Monoclinic TiNbAs2Cl2 from first principles

TiNbAs2Cl2 was derived from VNbAs2Cl2 (P2/m; itself made from VTe2 by substitution) by replacing V by Ti.

How was it computed?
PBEsol: plane-wave DFT (GPAW), gave the structure
SevenNet-l3i5: machine-learned potential, relaxed for itself

Computing times, on virtual CPUs of a shared Intel Xeon (Granite Rapids) server
Method | k-points | One run
PBEsol (GPAW) | 6×6×5 | not given
r2SCAN (our DFT code) | 6×6×5 | 4.3 min on 1 CPU
HSE06 (our DFT code) | 3×3×3 | 49 s on 12 CPUs
SevenNet-l3i5 | n/a | under 1 s on 1 CPU
One run is the wall time to compute the 12-atom cell from scratch, at fixed geometry with those k-points, plus any analysis of its bands, orbitals and charges, which differs between methods.

The cell's proportions changed by 33% as it relaxed. The density of states is a broadened average over interpolated bands, and can be 20% or more from the value at the Fermi level itself.

What does the calculation predict?
Formation energy (eV/atom): PBEsol gives −0.844, SevenNet-l3i5 gives −0.840
Volume per atom (Å³): PBEsol gives 18.92, SevenNet-l3i5 gives 20.82
Bulk modulus (GPa): SevenNet-l3i5 gives 18
Density of states within 0.4 eV of E_F (states/eV per atom): PBEsol gives 0.51

It has no band gap in PBEsol, and the states at the Fermi level are mainly Ti d and Nb d.

What is known of its stability?
At 0 K, SevenNet-l3i5 finds it unstable, with imaginary vibration at the zone centre (down to 77i cm⁻¹).

Where are the atoms?
data_TiNbAs2Cl2
_symmetry_space_group_name_H-M 'P2/m'
_symmetry_Int_Tables_number 10
_cell_length_a 5.916
_cell_length_b 3.231
_cell_length_c 6.018
_cell_angle_alpha 90
_cell_angle_beta 99.32
_cell_angle_gamma 90
loop_
_atom_site_label
_atom_site_fract_x
_atom_site_fract_y
_atom_site_fract_z
Cl1 0.1263 0.5 0.7452
Ti1 0 0 0
As1 0.3756 0 0.2931
Nb1 0.5 0.5 0